Computed properties of K2PbZrTe4 (P2/m)

The starting structure is a calculated one from the Alexandria database (agm004835007).

Structure relaxed by r2SCAN in our DFT code. Relaxed separately: the hybrid HSE06 (our DFT code) and PBEsol (our DFT code).

Computing times, on virtual CPUs of a shared AMD EPYC server
Method | k-points | One run
r2SCAN (our DFT code) | 3×6×3 | 66 s on 1 CPU
r2SCAN (VASP) | 3×6×3 | not given
PBEsol (our DFT code) | 3×6×3 | 36 s on 1 CPU
rSCAN (GPAW) | 3×6×3 | not given
LMBJ (VASP) | 3×6×3 | not given
TPSSh (VASP) | 2×4×2 | not given
HSE06 (our DFT code) | 2×4×2 | 1.7 min on 1 CPU
One run is the wall time to compute the 8-atom cell from scratch, at fixed geometry with those k-points, plus any analysis of its bands, orbitals and charges, which differs between methods. Semilocal runs correct the energies, forces and stresses of TPSSh (VASP) and HSE06 (our DFT code) for a coarse k-mesh, and a single run's time leaves them out.

Spin-orbit coupling is left out of the properties listed below, though the crystal holds Pb and Te. The HSE06 k-mesh is coarse, which can put its gap about 0.1 eV off.

data_K2PbZrTe4
_symmetry_space_group_name_H-M 'P2/m'
_symmetry_Int_Tables_number 10
_cell_length_a 7.932
_cell_length_b 4.427
_cell_length_c 8.45
_cell_angle_alpha 90
_cell_angle_beta 106.71
_cell_angle_gamma 90
loop_
_atom_site_label
_atom_site_fract_x
_atom_site_fract_y
_atom_site_fract_z
K1 0 0 0
K2 0.5 0.5 0
Zr1 0.5 0 0.5
Te1 0.2646 0 0.709
Te2 0.2871 0.5 0.2995
Pb1 0 0.5 0.5

K has 6 Te at 3.42 to 3.66 Å; Zr has 6 Te at 2.92 to 3.00 Å.

Property | Method and value
Band gap (eV) | r2SCAN gives 0.47, HSE06 gives 0.76, PBEsol gives 0.18
Formation energy (eV/atom) | r2SCAN gives −1.050, HSE06 gives −0.998, PBEsol gives −0.838
Volume per atom (Å³) | r2SCAN gives 35.52, HSE06 gives 35.45, PBEsol gives 34.16
Bulk modulus (GPa) | PBEsol gives 29
Harmonic-mean hole mass (m_e) | r2SCAN gives 0.36, HSE06 gives 0.35
Shear modulus (GPa) | PBEsol gives 17

In r2SCAN the gap is indirect; the valence edge is mainly Te p; the conduction edge is mainly Zr d.

At 0 K, r2SCAN finds no imaginary vibration at the zone centre, though the machine-learned potential SevenNet-0 finds a vibration that is very soft or unstable.